Relaxed structures: TiNBr

Sheets with different numbers of (001) layers were taken from layered TiNBr, stacked as in the bulk. Each sheet stands free in vacuum, and its atoms and in-plane lattice relaxed.

TiNBr (Pmmn), relaxed in PBE+D3(BJ) (GPAW):
{"group": "Pmmn", "origin": 2, "cell": {"a": 3.35, "b": 3.927, "c": 8.243}, "sites": [["Br", "2a", 0.25, 0.25, 0.6683], ["N", "2a", 0.25, 0.25, 0.0436], ["Ti", "2b", 0.25, 0.75, 0.0908]]}

A sheet of TiNBr (Pmmn), 1 layer, relaxed in PBE+D3(BJ) (GPAW):
6
Lattice="3.3503 0 0 0 3.9225 0 0 0 18.4623" pbc="T T F"
Br 1.675 1.961 6.485
Ti 0 1.961 8.478
N 0 0 8.878
N 1.675 1.961 9.585
Ti 1.675 0 9.985
Br 0 0 11.978

A sheet of TiNBr (Pmmn), 1 layer, relaxed in LDA (VASP):
6
Lattice="3.3078 0 0 0 3.8829 0 0 0 18.4623" pbc="T T F"
Br 1.654 1.941 6.536
Ti 0 1.941 8.494
N 0 0 8.879
N 1.654 1.941 9.583
Ti 1.654 0 9.968
Br 0 0 11.926

A sheet of TiNBr (Pmmn), 2 layers, relaxed in PBE+D3(BJ) (GPAW):
12
Lattice="3.35 0 0 0 3.924 0 0 0 26.7276" pbc="T T F"
Br 1.675 1.962 6.485
Ti 0 1.962 8.477
N 0 0 8.873
N 1.675 1.962 9.585
Ti 1.675 0 9.98
Br 0 0 11.967
Br 1.675 1.962 14.761
Ti 0 1.962 16.748
N 0 0 17.143
N 1.675 1.962 17.854
Ti 1.675 0 18.25
Br 0 0 20.243

A sheet of TiNBr (Pmmn), 2 layers, relaxed in LDA (VASP):
12
Lattice="3.3084 0 0 0 3.8848 0 0 0 26.7276" pbc="T T F"
Br 1.654 1.942 6.622
Ti 0 1.942 8.579
N 0 0 8.963
N 1.654 1.942 9.669
Ti 1.654 0 10.052
Br 0 0 12.011
Br 1.654 1.942 14.716
Ti 0 1.942 16.676
N 0 0 17.059
N 1.654 1.942 17.765
Ti 1.654 0 18.148
Br 0 0 20.106
